Relaxed structures: Ni3Sn

Films of Ni3Sn with (100) faces were cut to different thicknesses. Each has the bulk's composition, and bare surfaces. Indices refer to the conventional cell of the ordered crystal (Pmmn). On the hexagonal axes of the simpler crystal in which Ni and Sn aren't told apart, (100) is of the type {0001}. The in-plane lattice was held at the bulk's, and all atoms relaxed.

The (100) surface of Ni3Sn (Pmmn), 10.5 Å film, relaxed in PBEsol:
20
Lattice="5.2567 0 0 0 4.4926 0 0 0 21.4132" pbc="T T F"
Sn 2.628 1.493 6.348
Ni 0 1.425 6.571
Ni 1.276 3.729 6.562
Ni 3.981 3.729 6.562
Ni 1.328 0.753 8.577
Ni 3.929 0.753 8.577
Ni 2.628 3.109 8.586
Sn 0 3.002 8.655
Ni 0 1.334 10.707
Sn 2.628 1.485 10.707
Ni 1.341 3.738 10.707
Ni 3.915 3.738 10.707
Ni 1.328 0.753 12.836
Ni 3.929 0.753 12.836
Sn 0 3.002 12.758
Ni 2.628 3.109 12.827
Ni 0 1.425 14.842
Ni 1.276 3.729 14.852
Ni 3.981 3.729 14.852
Sn 2.628 1.493 15.065
